Relaxed structures: NaLiSrSiO4

Biaxial strain was applied to NaLiSrSiO4 in the (001) plane. Positive strain is tensile. The atoms and the rest of the lattice relaxed, so that the only stress is the imposed one.

NaLiSrSiO4 (I-4), relaxed in r2SCAN (our DFT code):
{"group": "I-4", "cell": {"a": 5.348, "c": 6.671}, "sites": [["Li", "2d", 0, 0.5, 0.75], ["Na", "2c", 0, 0.5, 0.25], ["O", "8g", 0.157, 0.7998, 0.6382], ["Si", "2b", 0, 0, 0.5], ["Sr", "2a", 0, 0, 0]]}

NaLiSrSiO4 (I-4), relaxed in vdW-DF2 (VASP):
{"group": "I-4", "cell": {"a": 5.41, "c": 6.922}, "sites": [["Li", "2d", 0, 0.5, 0.75], ["Na", "2c", 0, 0.5, 0.25], ["O", "8g", 0.1574, 0.799, 0.6356], ["Si", "2b", 0, 0, 0.5], ["Sr", "2a", 0, 0, 0]]}

NaLiSrSiO4 (I-4), relaxed in r2SCAN+D4 (our DFT code):
{"group": "I-4", "cell": {"a": 5.335, "c": 6.645}, "sites": [["Li", "2d", 0, 0.5, 0.75], ["Na", "2c", 0, 0.5, 0.25], ["O", "8g", 0.1573, 0.7994, 0.6386], ["Si", "2b", 0, 0, 0.5], ["Sr", "2a", 0, 0, 0]]}

NaLiSrSiO4 (I-4), relaxed in AM05 (SIESTA):
{"group": "I-4", "cell": {"a": 5.39, "c": 6.639}, "sites": [["Li", "2d", 0, 0.5, 0.75], ["Na", "2c", 0, 0.5, 0.25], ["O", "8g", 0.1582, 0.7993, 0.6404], ["Si", "2b", 0, 0, 0.5], ["Sr", "2a", 0, 0, 0]]}

NaLiSrSiO4 (I-4), -1% biaxial strain in the (001) plane, relaxed in r2SCAN (our DFT code):
{"group": "I-4", "cell": {"a": 5.294, "c": 6.757}, "sites": [["Li", "2d", 0, 0.5, 0.75], ["Na", "2c", 0, 0.5, 0.25], ["O", "8g", 0.158, 0.7979, 0.6365], ["Si", "2b", 0, 0, 0.5], ["Sr", "2a", 0, 0, 0]]}

NaLiSrSiO4 (I-4), -1% biaxial strain in the (001) plane, relaxed in PBEsol (our DFT code):
{"group": "I-4", "cell": {"a": 5.294, "c": 6.724}, "sites": [["Li", "2d", 0, 0.5, 0.75], ["Na", "2c", 0, 0.5, 0.25], ["O", "8g", 0.1593, 0.7967, 0.6373], ["Si", "2b", 0, 0, 0.5], ["Sr", "2a", 0, 0, 0]]}

NaLiSrSiO4 (I-4), -1% biaxial strain in the (001) plane, relaxed in vdW-DF2 (VASP):
{"group": "I-4", "cell": {"a": 5.356, "c": 7.021}, "sites": [["Li", "2d", 0, 0.5, 0.75], ["Na", "2c", 0, 0.5, 0.25], ["O", "8g", 0.1582, 0.7972, 0.6338], ["Si", "2b", 0, 0, 0.5], ["Sr", "2a", 0, 0, 0]]}

NaLiSrSiO4 (I-4), -1% biaxial strain in the (001) plane, relaxed in r2SCAN+D4 (our DFT code):
{"group": "I-4", "cell": {"a": 5.282, "c": 6.728}, "sites": [["Li", "2d", 0, 0.5, 0.75], ["Na", "2c", 0, 0.5, 0.25], ["O", "8g", 0.1582, 0.7975, 0.6369], ["Si", "2b", 0, 0, 0.5], ["Sr", "2a", 0, 0, 0]]}

NaLiSrSiO4 (I-4), -1% biaxial strain in the (001) plane, relaxed in AM05 (SIESTA):
{"group": "I-4", "cell": {"a": 5.336, "c": 6.716}, "sites": [["Li", "2d", 0, 0.5, 0.75], ["Na", "2c", 0, 0.5, 0.25], ["O", "8g", 0.1592, 0.7974, 0.6386], ["Si", "2b", 0, 0, 0.5], ["Sr", "2a", 0, 0, 0]]}

NaLiSrSiO4 (I-4), -2% biaxial strain in the (001) plane, relaxed in r2SCAN (our DFT code):
{"group": "I-4", "cell": {"a": 5.241, "c": 6.858}, "sites": [["Li", "2d", 0, 0.5, 0.75], ["Na", "2c", 0, 0.5, 0.25], ["O", "8g", 0.1587, 0.796, 0.6347], ["Si", "2b", 0, 0, 0.5], ["Sr", "2a", 0, 0, 0]]}

NaLiSrSiO4 (I-4), -2% biaxial strain in the (001) plane, relaxed in PBEsol (our DFT code):
{"group": "I-4", "cell": {"a": 5.24, "c": 6.832}, "sites": [["Li", "2d", 0, 0.5, 0.75], ["Na", "2c", 0, 0.5, 0.25], ["O", "8g", 0.1602, 0.7947, 0.6352], ["Si", "2b", 0, 0, 0.5], ["Sr", "2a", 0, 0, 0]]}

NaLiSrSiO4 (I-4), -2% biaxial strain in the (001) plane, relaxed in vdW-DF2 (VASP):
{"group": "I-4", "cell": {"a": 5.301, "c": 7.137}, "sites": [["Li", "2d", 0, 0.5, 0.75], ["Na", "2c", 0, 0.5, 0.25], ["O", "8g", 0.1589, 0.7953, 0.6319], ["Si", "2b", 0, 0, 0.5], ["Sr", "2a", 0, 0, 0]]}

NaLiSrSiO4 (I-4), -2% biaxial strain in the (001) plane, relaxed in r2SCAN+D4 (our DFT code):
{"group": "I-4", "cell": {"a": 5.229, "c": 6.827}, "sites": [["Li", "2d", 0, 0.5, 0.75], ["Na", "2c", 0, 0.5, 0.25], ["O", "8g", 0.159, 0.7957, 0.6351], ["Si", "2b", 0, 0, 0.5], ["Sr", "2a", 0, 0, 0]]}

NaLiSrSiO4 (I-4), -2% biaxial strain in the (001) plane, relaxed in AM05 (SIESTA):
{"group": "I-4", "cell": {"a": 5.282, "c": 6.808}, "sites": [["Li", "2d", 0, 0.5, 0.75], ["Na", "2c", 0, 0.5, 0.25], ["O", "8g", 0.1601, 0.7954, 0.6368], ["Si", "2b", 0, 0, 0.5], ["Sr", "2a", 0, 0, 0]]}

NaLiSrSiO4 (I-4), -3% biaxial strain in the (001) plane, relaxed in r2SCAN (our DFT code):
{"group": "I-4", "cell": {"a": 5.187, "c": 6.981}, "sites": [["Li", "2d", 0, 0.5, 0.75], ["Na", "2c", 0, 0.5, 0.25], ["O", "8g", 0.1594, 0.7941, 0.6326], ["Si", "2b", 0, 0, 0.5], ["Sr", "2a", 0, 0, 0]]}

NaLiSrSiO4 (I-4), -3% biaxial strain in the (001) plane, relaxed in PBEsol (our DFT code):
{"group": "I-4", "cell": {"a": 5.187, "c": 6.964}, "sites": [["Li", "2d", 0, 0.5, 0.75], ["Na", "2c", 0, 0.5, 0.25], ["O", "8g", 0.161, 0.7926, 0.6329], ["Si", "2b", 0, 0, 0.5], ["Sr", "2a", 0, 0, 0]]}

NaLiSrSiO4 (I-4), -3% biaxial strain in the (001) plane, relaxed in vdW-DF2 (VASP):
{"group": "I-4", "cell": {"a": 5.247, "c": 7.276}, "sites": [["Li", "2d", 0, 0.5, 0.75], ["Na", "2c", 0, 0.5, 0.25], ["O", "8g", 0.1594, 0.7935, 0.6299], ["Si", "2b", 0, 0, 0.5], ["Sr", "2a", 0, 0, 0]]}

NaLiSrSiO4 (I-4), -3% biaxial strain in the (001) plane, relaxed in r2SCAN+D4 (our DFT code):
{"group": "I-4", "cell": {"a": 5.175, "c": 6.947}, "sites": [["Li", "2d", 0, 0.5, 0.75], ["Na", "2c", 0, 0.5, 0.25], ["O", "8g", 0.1596, 0.7938, 0.6331], ["Si", "2b", 0, 0, 0.5], ["Sr", "2a", 0, 0, 0]]}

NaLiSrSiO4 (I-4), -3% biaxial strain in the (001) plane, relaxed in AM05 (SIESTA):
{"group": "I-4", "cell": {"a": 5.228, "c": 6.917}, "sites": [["Li", "2d", 0, 0.5, 0.75], ["Na", "2c", 0, 0.5, 0.25], ["O", "8g", 0.1608, 0.7935, 0.6348], ["Si", "2b", 0, 0, 0.5], ["Sr", "2a", 0, 0, 0]]}

NaLiSrSiO4 (I-4), -3% biaxial strain in the (001) plane, other dimensions held, relaxed in r2SCAN (our DFT code):
{"group": "I-4", "cell": {"a": 5.187, "c": 6.671}, "sites": [["Li", "2d", 0, 0.5, 0.75], ["Na", "2c", 0, 0.5, 0.25], ["O", "8g", 0.1597, 0.7948, 0.6375], ["Si", "2b", 0, 0, 0.5], ["Sr", "2a", 0, 0, 0]]}

NaLiSrSiO4 (I-4), -3% biaxial strain in the (001) plane, other dimensions held, relaxed in PBEsol (our DFT code):
{"group": "I-4", "cell": {"a": 5.187, "c": 6.635}, "sites": [["Li", "2d", 0, 0.5, 0.75], ["Na", "2c", 0, 0.5, 0.25], ["O", "8g", 0.1612, 0.7935, 0.6383], ["Si", "2b", 0, 0, 0.5], ["Sr", "2a", 0, 0, 0]]}

NaLiSrSiO4 (I-4), -3% biaxial strain in the (001) plane, other dimensions held, relaxed in vdW-DF2 (VASP):
{"group": "I-4", "cell": {"a": 5.247, "c": 6.923}, "sites": [["Li", "2d", 0, 0.5, 0.75], ["Na", "2c", 0, 0.5, 0.25], ["O", "8g", 0.1596, 0.7943, 0.6352], ["Si", "2b", 0, 0, 0.5], ["Sr", "2a", 0, 0, 0]]}

NaLiSrSiO4 (I-4), -3% biaxial strain in the (001) plane, other dimensions held, relaxed in r2SCAN+D4 (our DFT code):
{"group": "I-4", "cell": {"a": 5.175, "c": 6.645}, "sites": [["Li", "2d", 0, 0.5, 0.75], ["Na", "2c", 0, 0.5, 0.25], ["O", "8g", 0.1599, 0.7945, 0.6379], ["Si", "2b", 0, 0, 0.5], ["Sr", "2a", 0, 0, 0]]}

NaLiSrSiO4 (I-4), -3% biaxial strain in the (001) plane, other dimensions held, relaxed in AM05 (SIESTA):
{"group": "I-4", "cell": {"a": 5.228, "c": 6.639}, "sites": [["Li", "2d", 0, 0.5, 0.75], ["Na", "2c", 0, 0.5, 0.25], ["O", "8g", 0.161, 0.7944, 0.6394], ["Si", "2b", 0, 0, 0.5], ["Sr", "2a", 0, 0, 0]]}
